Relaxed structures: BaCoGa4

In BaCoGa4, one Co atom in 4 was replaced by Ni, Cu or Au. All runs used one cell of 24 atoms, in which the atoms and the lattice relaxed.

BaCoGa4 (Pmma), relaxed in HSE06:
{"group": "Pmma", "cell": {"a": 7.779, "b": 3.986, "c": 7.725}, "sites": [["Ba", "2e", 0.25, 0, 0.4049], ["Co", "2e", 0.25, 0, 0.8446], ["Ga", "2a", 0, 0, 0], ["Ga", "2f", 0.25, 0.5, 0.0605], ["Ga", "4j", 0.0751, 0.5, 0.7457]]}

Ni substituting for Co in BaCoGa4 (Pmma), 1 in 4, relaxed in r2SCAN:
{"group": "Fmm2", "cell": {"a": 8.011, "b": 15.506, "c": 15.544}, "sites": [["Ba", "4a", 0, 0, 0.1727], ["Ba", "4a", 0, 0, 0.6733], ["Ba", "8c", 0, 0.2493, 0.5771], ["Co", "4a", 0, 0, 0.9505], ["Co", "8c", 0, 0.2498, 0.7965], ["Ga", "8b", 0.25, 0.25, 0.4048], ["Ga", "8c", 0, 0.1253, 0.3747], ["Ga", "8c", 0, 0.1258, 0.8751], ["Ga", "8d", 0.2489, 0, 0.845], ["Ga", "16e", 0.2462, 0.0878, 0.0011], ["Ga", "16e", 0.2492, 0.1632, 0.2497], ["Ni", "4a", 0, 0, 0.4535]]}

Ni substituting for Co in BaCoGa4 (Pmma), 1 in 4, relaxed in PBEsol:
{"group": "Fmm2", "cell": {"a": 7.963, "b": 15.409, "c": 15.211}, "sites": [["Ba", "4a", 0, 0, 0.3255], ["Ba", "4a", 0, 0, 0.8258], ["Ba", "8c", 0, 0.249, 0.4243], ["Co", "4a", 0, 0, 0.0467], ["Co", "8c", 0, 0.25, 0.2059], ["Ga", "8b", 0.25, 0.25, 0.0955], ["Ga", "8c", 0, 0.1249, 0.6252], ["Ga", "8c", 0, 0.1258, 0.125], ["Ga", "8d", 0.2485, 0, 0.1549], ["Ga", "16e", 0.2458, 0.089, 0.995], ["Ga", "16e", 0.2493, 0.162, 0.7543], ["Ni", "4a", 0, 0, 0.5431]]}

Ni substituting for Co in BaCoGa4 (Pmma), 1 in 4, relaxed in HSE06:
{"group": "Fmm2", "cell": {"a": 7.997, "b": 15.569, "c": 15.448}, "sites": [["Ba", "4a", 0, 0, 0.4218], ["Ba", "4a", 0, 0, 0.9228], ["Ba", "8c", 0, 0.2489, 0.828], ["Co", "4a", 0, 0, 0.1998], ["Co", "8c", 0, 0.2497, 0.0461], ["Ga", "8b", 0.25, 0.25, 0.1554], ["Ga", "8c", 0, 0.1256, 0.6248], ["Ga", "8c", 0, 0.126, 0.125], ["Ga", "8d", 0.2485, 0, 0.0944], ["Ga", "16e", 0.2449, 0.0888, 0.2523], ["Ga", "16e", 0.2488, 0.1624, 0.4989], ["Ni", "4a", 0, 0, 0.7034]]}

Cu substituting for Co in BaCoGa4 (Pmma), 1 in 4, relaxed in r2SCAN:
{"group": "Fmm2", "cell": {"a": 8.046, "b": 15.492, "c": 15.636}, "sites": [["Ba", "4a", 0, 0, 0.0756], ["Ba", "4a", 0, 0, 0.577], ["Ba", "8c", 0, 0.2461, 0.1731], ["Co", "4a", 0, 0, 0.8026], ["Co", "8c", 0, 0.2498, 0.4537], ["Cu", "4a", 0, 0, 0.2885], ["Ga", "8b", 0.25, 0.25, 0.3461], ["Ga", "8c", 0, 0.1238, 0.377], ["Ga", "8c", 0, 0.1267, 0.8756], ["Ga", "8d", 0.2467, 0, 0.9051], ["Ga", "16e", 0.2379, 0.0888, 0.7482], ["Ga", "16e", 0.2483, 0.1638, 0.5006]]}

Cu substituting for Co in BaCoGa4 (Pmma), 1 in 4, relaxed in PBEsol:
{"group": "Fmm2", "cell": {"a": 8.004, "b": 15.377, "c": 15.318}, "sites": [["Ba", "4a", 0, 0, 0.3243], ["Ba", "4a", 0, 0, 0.8256], ["Ba", "8c", 0, 0.2456, 0.4244], ["Co", "4a", 0, 0, 0.0498], ["Co", "8c", 0, 0.2495, 0.7063], ["Cu", "4a", 0, 0, 0.5351], ["Ga", "8b", 0.25, 0.25, 0.0962], ["Ga", "8c", 0, 0.1234, 0.6268], ["Ga", "8c", 0, 0.1268, 0.1258], ["Ga", "8d", 0.2463, 0, 0.1551], ["Ga", "16e", 0.2374, 0.09, 0.9945], ["Ga", "16e", 0.2485, 0.1626, 0.7545]]}

Cu substituting for Co in BaCoGa4 (Pmma), 1 in 4, relaxed in HSE06:
{"group": "Fmm2", "cell": {"a": 8.043, "b": 15.549, "c": 15.572}, "sites": [["Ba", "4a", 0, 0, 0.1729], ["Ba", "4a", 0, 0, 0.6741], ["Ba", "8c", 0, 0.2446, 0.5777], ["Co", "4a", 0, 0, 0.9462], ["Co", "8c", 0, 0.2499, 0.2955], ["Cu", "4a", 0, 0, 0.4628], ["Ga", "8b", 0.25, 0.25, 0.4044], ["Ga", "8c", 0, 0.1243, 0.3731], ["Ga", "8c", 0, 0.1269, 0.8737], ["Ga", "8d", 0.2458, 0, 0.8442], ["Ga", "16e", 0.2344, 0.0899, 0.0031], ["Ga", "16e", 0.2476, 0.163, 0.2486]]}

Au substituting for Co in BaCoGa4 (Pmma), 1 in 4, relaxed in r2SCAN:
{"group": "Fmm2", "cell": {"a": 8.13, "b": 15.546, "c": 15.704}, "sites": [["Au", "4a", 0, 0, 0.4682], ["Ba", "4a", 0, 0, 0.1754], ["Ba", "4a", 0, 0, 0.6772], ["Ba", "8c", 0, 0.2404, 0.5764], ["Co", "4a", 0, 0, 0.946], ["Co", "8c", 0, 0.2489, 0.7943], ["Ga", "8b", 0.25, 0.25, 0.404], ["Ga", "8c", 0, 0.1259, 0.3684], ["Ga", "8c", 0, 0.1272, 0.8733], ["Ga", "8d", 0.2416, 0, 0.8443], ["Ga", "16e", 0.2251, 0.0911, 0.0041], ["Ga", "16e", 0.2486, 0.1641, 0.2489]]}

Au substituting for Co in BaCoGa4 (Pmma), 1 in 4, relaxed in PBEsol:
{"group": "Fmm2", "cell": {"a": 8.09, "b": 15.429, "c": 15.38}, "sites": [["Au", "4a", 0, 0, 0.7213], ["Ba", "4a", 0, 0, 0.4269], ["Ba", "4a", 0, 0, 0.9294], ["Ba", "8c", 0, 0.2401, 0.8249], ["Co", "4a", 0, 0, 0.1989], ["Co", "8c", 0, 0.2491, 0.0414], ["Ga", "8b", 0.25, 0.25, 0.1536], ["Ga", "8c", 0, 0.1258, 0.6187], ["Ga", "8c", 0, 0.1273, 0.1231], ["Ga", "8d", 0.2422, 0, 0.0948], ["Ga", "16e", 0.2249, 0.0923, 0.258], ["Ga", "16e", 0.2484, 0.1631, 0.4947]]}

Au substituting for Co in BaCoGa4 (Pmma), 1 in 4, relaxed in HSE06:
{"group": "Fmm2", "cell": {"a": 8.13, "b": 15.604, "c": 15.594}, "sites": [["Au", "4a", 0, 0, 0.5335], ["Ba", "4a", 0, 0, 0.3236], ["Ba", "4a", 0, 0, 0.8242], ["Ba", "8c", 0, 0.2402, 0.4228], ["Co", "4a", 0, 0, 0.0542], ["Co", "8c", 0, 0.2486, 0.2066], ["Ga", "8b", 0.25, 0.25, 0.0955], ["Ga", "8c", 0, 0.1271, 0.1271], ["Ga", "8c", 0, 0.1275, 0.6309], ["Ga", "8d", 0.2406, 0, 0.1562], ["Ga", "16e", 0.2242, 0.0916, 0.9944], ["Ga", "16e", 0.2484, 0.1634, 0.7522]]}
